Relaxed structures: ZrN

In ZrN, every Zr atom was replaced by V, In or Hf. Each began in the structure of ZrN, and the atoms and the lattice relaxed within its symmetry.

VN (Fm-3m), unstable to distortion according to a learned potential, relaxed in MS2 (VASP):
{"group": "Fm-3m", "cell": {"a": 4.103}, "sites": [["N", "4b", 0, 0, 0.5], ["V", "4a", 0, 0, 0]]}

InN (Fm-3m), held on the lattice of ZrN, relaxed in r2SCAN (VASP):
{"group": "Fm-3m", "cell": {"a": 4.588}, "sites": [["In", "4a", 0, 0, 0], ["N", "4b", 0, 0, 0.5]]}

InN (Fm-3m), held on the lattice of ZrN, relaxed in PBEsol (GPAW):
{"group": "Fm-3m", "cell": {"a": 4.544}, "sites": [["In", "4a", 0, 0, 0], ["N", "4b", 0, 0, 0.5]]}

InN (Fm-3m), held on the lattice of ZrN, relaxed in MS2 (VASP):
{"group": "Fm-3m", "cell": {"a": 4.573}, "sites": [["In", "4a", 0, 0, 0], ["N", "4b", 0, 0, 0.5]]}
